Relaxed structures: MgCdHg2S4

In MgCdHg2S4, every Cd atom was replaced by Be, Zn, Sn or Pb. Each began in the structure of MgCdHg2S4, and the atoms and the lattice relaxed within its symmetry.

MgCdHg2S4 (I-42m), relaxed in HISS:
{"group": "I-42m", "cell": {"a": 5.83, "c": 11.555}, "sites": [["Cd", "2b", 0, 0, 0.5], ["Hg", "4d", 0, 0.5, 0.25], ["Mg", "2a", 0, 0, 0], ["S", "8i", 0.2437, 0.2437, 0.8789]]}

MgBeHg2S4 (I-42m), relaxed in PBEsol:
{"group": "I-42m", "cell": {"a": 5.583, "c": 10.918}, "sites": [["Be", "2b", 0, 0, 0.5], ["Hg", "4d", 0, 0.5, 0.25], ["Mg", "2a", 0, 0, 0], ["S", "8i", 0.2242, 0.2242, 0.3938]]}

MgBeHg2S4 (I-42m), relaxed in HISS:
{"group": "I-42m", "cell": {"a": 5.579, "c": 10.976}, "sites": [["Be", "2b", 0, 0, 0.5], ["Hg", "4d", 0, 0.5, 0.25], ["Mg", "2a", 0, 0, 0], ["S", "8i", 0.2251, 0.2251, 0.3931]]}

MgZnHg2S4 (I-42m), relaxed in PBEsol:
{"group": "I-42m", "cell": {"a": 5.705, "c": 11.286}, "sites": [["Hg", "4d", 0, 0.5, 0.25], ["Mg", "2a", 0, 0, 0], ["S", "8i", 0.2407, 0.2407, 0.3859], ["Zn", "2b", 0, 0, 0.5]]}

MgZnHg2S4 (I-42m), relaxed in r2SCAN:
{"group": "I-42m", "cell": {"a": 5.727, "c": 11.417}, "sites": [["Hg", "4d", 0, 0.5, 0.25], ["Mg", "2a", 0, 0, 0], ["S", "8i", 0.2417, 0.2417, 0.3868], ["Zn", "2b", 0, 0, 0.5]]}

MgZnHg2S4 (I-42m), relaxed in HISS:
{"group": "I-42m", "cell": {"a": 5.71, "c": 11.331}, "sites": [["Hg", "4d", 0, 0.5, 0.25], ["Mg", "2a", 0, 0, 0], ["S", "8i", 0.2422, 0.2422, 0.3853], ["Zn", "2b", 0, 0, 0.5]]}

MgSnHg2S4 (I-42m), relaxed in PBEsol:
{"group": "I-42m", "cell": {"a": 6.027, "c": 11.566}, "sites": [["Hg", "4d", 0, 0.5, 0.25], ["Mg", "2a", 0, 0, 0], ["S", "8i", 0.2283, 0.2283, 0.8713], ["Sn", "2b", 0, 0, 0.5]]}

MgSnHg2S4 (I-42m), relaxed in r2SCAN:
{"group": "I-42m", "cell": {"a": 6.089, "c": 11.572}, "sites": [["Hg", "4d", 0, 0.5, 0.25], ["Mg", "2a", 0, 0, 0], ["S", "8i", 0.2269, 0.2269, 0.8721], ["Sn", "2b", 0, 0, 0.5]]}

MgSnHg2S4 (I-42m), relaxed in HISS:
{"group": "I-42m", "cell": {"a": 6.044, "c": 11.57}, "sites": [["Hg", "4d", 0, 0.5, 0.25], ["Mg", "2a", 0, 0, 0], ["S", "8i", 0.2266, 0.2266, 0.8708], ["Sn", "2b", 0, 0, 0.5]]}

MgPbHg2S4 (I-42m), relaxed in PBEsol:
{"group": "I-42m", "cell": {"a": 6.064, "c": 11.561}, "sites": [["Hg", "4d", 0, 0.5, 0.25], ["Mg", "2a", 0, 0, 0], ["Pb", "2b", 0, 0, 0.5], ["S", "8i", 0.2242, 0.2242, 0.8692]]}

MgPbHg2S4 (I-42m), relaxed in r2SCAN:
{"group": "I-42m", "cell": {"a": 6.134, "c": 11.535}, "sites": [["Hg", "4d", 0, 0.5, 0.25], ["Mg", "2a", 0, 0, 0], ["Pb", "2b", 0, 0, 0.5], ["S", "8i", 0.223, 0.223, 0.87]]}

MgPbHg2S4 (I-42m), relaxed in HISS:
{"group": "I-42m", "cell": {"a": 6.075, "c": 11.579}, "sites": [["Hg", "4d", 0, 0.5, 0.25], ["Mg", "2a", 0, 0, 0], ["Pb", "2b", 0, 0, 0.5], ["S", "8i", 0.2233, 0.2233, 0.869]]}

MgZnHg2S4 (I-42m), held on the lattice of MgCdHg2S4, relaxed in HSE06:
{"group": "I-42m", "cell": {"a": 5.862, "c": 11.624}, "sites": [["Hg", "4d", 0, 0.5, 0.25], ["Mg", "2a", 0, 0, 0], ["S", "8i", 0.2426, 0.2426, 0.3852], ["Zn", "2b", 0, 0, 0.5]]}

MgZnHg2S4 (I-42m), held on the lattice of MgCdHg2S4, relaxed in PBEsol:
{"group": "I-42m", "cell": {"a": 5.823, "c": 11.526}, "sites": [["Hg", "4d", 0, 0.5, 0.25], ["Mg", "2a", 0, 0, 0], ["S", "8i", 0.2402, 0.2402, 0.3854], ["Zn", "2b", 0, 0, 0.5]]}

MgZnHg2S4 (I-42m), held on the lattice of MgCdHg2S4, relaxed in r2SCAN:
{"group": "I-42m", "cell": {"a": 5.865, "c": 11.613}, "sites": [["Hg", "4d", 0, 0.5, 0.25], ["Mg", "2a", 0, 0, 0], ["S", "8i", 0.2413, 0.2413, 0.3864], ["Zn", "2b", 0, 0, 0.5]]}

MgZnHg2S4 (I-42m), held on the lattice of MgCdHg2S4, relaxed in HISS:
{"group": "I-42m", "cell": {"a": 5.83, "c": 11.555}, "sites": [["Hg", "4d", 0, 0.5, 0.25], ["Mg", "2a", 0, 0, 0], ["S", "8i", 0.2418, 0.2418, 0.3846], ["Zn", "2b", 0, 0, 0.5]]}
